Relaxed structures: CdGa2S4

In CdGa2S4, every Cd atom was replaced by Mn, Zn or Hg. Each began in the structure of CdGa2S4, and the atoms and the lattice relaxed within its symmetry.

HgGa2S4 (I-4), relaxed in PBE (GPAW):
{"group": "I-4", "cell": {"a": 5.662, "c": 10.455}, "sites": [["Ga", "2b", 0, 0, 0.5], ["Ga", "2d", 0, 0.5, 0.75], ["Hg", "2a", 0, 0, 0], ["S", "8g", 0.2293, 0.7695, 0.6366]]}

ZnGa2S4 (I-4), held on the lattice of CdGa2S4, relaxed in PBE (GPAW):
{"group": "I-4", "cell": {"a": 5.642, "c": 10.43}, "sites": [["Ga", "2b", 0, 0, 0.5], ["Ga", "2d", 0, 0.5, 0.75], ["S", "8g", 0.2405, 0.7495, 0.6267], ["Zn", "2a", 0, 0, 0]]}
